Relaxed structures: ZnO

In ZnO, a fraction x of the O atoms was replaced by Te. Every composition used one cell of 12 atoms with 6 of these sites, and the atoms and the lattice relaxed.

Zn3TeO2 (Cmc21), relaxed in r2SCAN:
{"group": "Cmc2_1", "cell": {"a": 10.848, "b": 6.099, "c": 5.745}, "sites": [["O", "8b", 0.1799, 0.1572, 0.8822], ["Te", "4a", 0, 0.3107, 0.377], ["Zn", "4a", 0, 0.2449, 0.9203], ["Zn", "8b", 0.2051, 0.1335, 0.5376]]}

Zn3TeO2 (Cmc21), relaxed in PBEsol:
{"group": "Cmc2_1", "cell": {"a": 10.786, "b": 6.077, "c": 5.726}, "sites": [["O", "8b", 0.1799, 0.1561, 0.6174], ["Te", "4a", 0, 0.3133, 0.1239], ["Zn", "4a", 0, 0.244, 0.5803], ["Zn", "8b", 0.2046, 0.1347, 0.962]]}

Zn3Te2O (Cmc21), relaxed in PBEsol:
{"group": "Cmc2_1", "cell": {"a": 11.945, "b": 6.629, "c": 6.367}, "sites": [["O", "4a", 0, 0.1449, 0.1182], ["Te", "8b", 0.1581, 0.3167, 0.6231], ["Zn", "4a", 0, 0.1053, 0.4315], ["Zn", "8b", 0.1353, 0.2974, 0.0335]]}

Zn3Te2O (Cmc21), relaxed in r2SCAN+rVV10:
{"group": "Cmc2_1", "cell": {"a": 11.994, "b": 6.624, "c": 6.383}, "sites": [["O", "4a", 0, 0.1472, 0.1181], ["Te", "8b", 0.1579, 0.3134, 0.6233], ["Zn", "4a", 0, 0.1023, 0.4299], ["Zn", "8b", 0.1351, 0.2993, 0.0342]]}

Zn6Te5O (P31m), relaxed in PBEsol:
{"group": "P31m", "cell": {"a": 7.102, "c": 6.698}, "sites": [["O", "1a", 0, 0, 0.1177], ["Te", "2b", "1/3", "2/3", 0.121], ["Te", "3c", 0, 0.3111, 0.6252], ["Zn", "1a", 0, 0, 0.4148], ["Zn", "2b", "1/3", "2/3", 0.5103], ["Zn", "3c", 0, 0.2702, 0.0184]]}

ZnTe (P63mc), relaxed in r2SCAN+rVV10:
{"group": "P6_3mc", "cell": {"a": 4.287, "c": 7.067}, "sites": [["Te", "2b", "1/3", "2/3", 0.6239], ["Zn", "2b", "1/3", "2/3", 0.9971]]}
